Relaxed structures: Hf6TiN7

The amount of O in Hf6TiN7 was varied, by putting it in place of one N atom (site 2 of 4) in cells of 42 and 14 atoms. In each cell the atoms and the lattice relaxed.

Hf6TiN7 (R-3m), relaxed in PBEsol:
{"group": "R-3m", "cell": {"a": 3.16, "c": 54.033}, "sites": [["Hf", "6c", 0, 0, 0.1424], ["Hf", "6c", 0, 0, 0.288], ["Hf", "6c", 0, 0, 0.4275], ["N", "3b", 0, 0, 0.5], ["N", "6c", 0, 0, 0.0697], ["N", "6c", 0, 0, 0.2151], ["N", "6c", 0, 0, 0.3553], ["Ti", "3a", 0, 0, 0]]}

O substituting for N (site 2 of 4) in Hf6TiN7 (R-3m), 4.76% O, relaxed in r2SCAN:
42
Lattice="4.7723 -2.7553 -0.0002 -4.7711 -2.7532 0.0001 1.5913 -0.9188 -18.1116" pbc="T T T"
Ti 3.186 -3.67 -18.083
Ti 1.59 -0.923 -18.083
N -1.582 -4.587 -16.898
N 1.585 -4.587 -16.898
N 0.002 -1.844 -16.898
Hf -1.586 -2.756 -15.652
Hf 0.001 -5.506 -15.641
Hf 1.589 -2.756 -15.641
N -3.178 -3.67 -14.318
N 0 -3.672 -14.317
N 3.182 -3.676 -14.318
Hf -1.587 -4.588 -12.994
Hf 1.591 -4.59 -12.994
Hf 0 -1.839 -12.994
N 0.002 -5.508 -11.689
N -1.589 -2.754 -11.686
N 1.591 -2.755 -11.689
Hf 0.001 -3.673 -10.367
Hf 3.183 -3.672 -10.376
Hf 1.59 -0.92 -10.376
N -1.59 -4.58 -9.061
N 1.601 -4.596 -9.061
N -0.008 -1.841 -9.061
Hf 1.593 -2.753 -7.759
Hf 4.772 -2.757 -7.759
Hf -1.59 -2.754 -7.712
N -3.164 -3.662 -6.421
N -0.014 -3.664 -6.424
N 3.182 -3.691 -6.421
Hf 1.514 -4.546 -5.15
Hf 3.182 -1.924 -5.149
Hf 0.076 -1.793 -5.149
N 0.002 -5.507 -3.787
O -1.59 -2.754 -3.8
N 1.59 -2.756 -3.787
Hf 0.079 -3.717 -2.428
Hf 3.182 -3.585 -2.433
Hf 1.515 -0.962 -2.433
N -1.589 -4.568 -1.214
N 1.611 -4.602 -1.21
N -0.019 -1.847 -1.214
Ti -1.592 -2.753 -0.058

O substituting for N (site 2 of 4) in Hf6TiN7 (R-3m), 4.76% O, relaxed in PBEsol:
42
Lattice="4.7443 -2.7391 -0.0006 -4.7429 -2.7368 0.0003 1.583 -0.914 -18.0131" pbc="T T T"
Ti 3.168 -3.65 -17.99
Ti 1.583 -0.918 -17.99
N -1.573 -4.561 -16.822
N 1.578 -4.561 -16.822
N 0.003 -1.832 -16.822
Hf 0.002 -5.474 -15.558
Hf -1.576 -2.74 -15.565
Hf 1.581 -2.74 -15.558
N 0.001 -3.651 -14.242
N 3.164 -3.654 -14.244
N -3.159 -3.649 -14.244
Hf -1.578 -4.562 -12.928
Hf 1.583 -4.564 -12.928
Hf 0.001 -1.828 -12.928
N -1.579 -2.738 -11.625
N 1.583 -2.739 -11.627
N 4.746 -2.739 -11.627
Hf 0.001 -3.651 -10.313
Hf 3.165 -3.651 -10.32
Hf 1.582 -0.915 -10.319
N -1.58 -4.555 -9.01
N 1.591 -4.569 -9.011
N -0.006 -1.829 -9.01
Hf -1.58 -2.738 -7.674
Hf 1.583 -2.738 -7.714
Hf 4.745 -2.741 -7.714
N 3.163 -3.665 -6.385
N -3.15 -3.643 -6.384
N -0.009 -3.645 -6.387
Hf 1.515 -4.525 -5.115
Hf 3.164 -1.902 -5.114
Hf 0.067 -1.788 -5.113
N 0.002 -5.475 -3.765
O -1.58 -2.738 -3.772
N 1.581 -2.739 -3.765
Hf 0.07 -3.691 -2.417
Hf 3.163 -3.574 -2.421
Hf 1.514 -0.951 -2.421
N 1.597 -4.572 -1.19
N -1.58 -4.546 -1.192
N -0.014 -1.834 -1.192
Ti -1.583 -2.736 -0.047

O substituting for N (site 2 of 4) in Hf6TiN7 (R-3m), 14.3% O, relaxed in r2SCAN:
14
Lattice="-1.5883 2.7511 0 1.5883 2.7511 0 -1.5883 -0.917 -18.1759" pbc="T T T"
N -1.588 0.917 -16.945
Hf -1.588 2.751 -15.688
N 0 1.834 -14.374
Hf -1.588 0.917 -13.044
N -1.588 2.751 -11.734
Hf 0 1.834 -10.426
N -1.588 0.917 -9.106
Hf -1.588 2.751 -7.768
N 0 1.834 -6.47
Hf 0 3.668 -5.237
O -1.588 2.751 -3.778
Hf 0 1.834 -2.361
N 0 3.668 -1.194
Ti -1.588 2.751 -0.017

O substituting for N (site 2 of 4) in Hf6TiN7 (R-3m), 14.3% O, relaxed in PBEsol:
14
Lattice="-1.5797 2.7361 0 1.5797 2.7361 0 -1.5797 -0.912 -18.0555" pbc="T T T"
N -1.58 0.912 -16.853
Hf -1.58 2.736 -15.588
N 0 1.824 -14.28
Hf -1.58 0.912 -12.961
N -1.58 2.736 -11.658
Hf 0 1.824 -10.353
N -1.58 0.912 -9.041
Hf -1.58 2.736 -7.719
N 0 1.824 -6.416
Hf 0 3.648 -5.184
O -1.58 2.736 -3.758
Hf 0 1.824 -2.362
N 0 3.648 -1.179
Ti -1.58 2.736 -0.01
